Computed properties of Mn12Si3Ge (Pm-3m)

Mn12Si3Ge was derived from Mn3Si (Fm-3m) by replacing 25% of the Si by Ge in an ordered pattern.

The geometry is from PBEsol (VASP, 500 eV cutoff) under symmetry constraints. Values from the machine-learned potential MACE-MPA-0 and r2SCAN (VASP) follow a separate relaxation.

Computing times, on virtual CPUs of a shared server
Method | k-points | One run
PBEsol (VASP) | 5×5×5 | 5 min on 16 CPUs
r2SCAN (VASP) | 5×5×5 | 13 min on 12 CPUs
MACE-MPA-0 | n/a | under 1 s on 1 CPU
One run is the wall time to compute the 16-atom cell from scratch, at fixed geometry with those k-points, plus any analysis of its bands, orbitals and charges, which differs between methods.

The density of states is a broadened average over interpolated bands, and can be 20% or more from the value at the Fermi level itself. The formation energy's elemental references include antiferromagnetic fcc Mn. The spins were started parallel, and another order may lie lower.

Property | Method and value
Formation energy (eV/atom) | MACE-MPA-0 gives −0.263
Spin moment per atom (μB) | r2SCAN gives 1.78
Volume per atom (Å³) | MACE-MPA-0 gives 11.14
Bulk modulus (GPa) | MACE-MPA-0 gives 148
Density of states within 0.4 eV of E_F (states/eV per atom) | r2SCAN gives 0.64

At 0 K, MACE-MPA-0 finds no imaginary vibration at the zone centre.

data_Mn12Si3Ge
_symmetry_space_group_name_H-M 'Pm-3m'
_symmetry_Int_Tables_number 221
_cell_length_a 5.594
_cell_length_b 5.594
_cell_length_c 5.594
_cell_angle_alpha 90
_cell_angle_beta 90
_cell_angle_gamma 90
loop_
_atom_site_label
_atom_site_fract_x
_atom_site_fract_y
_atom_site_fract_z
Ge1 0 0 0
Si1 0 0.5 0.5
Mn1 0.2523 0.2523 0.2523
Mn2 0.5 0.5 0.5
Mn3 0 0 0.5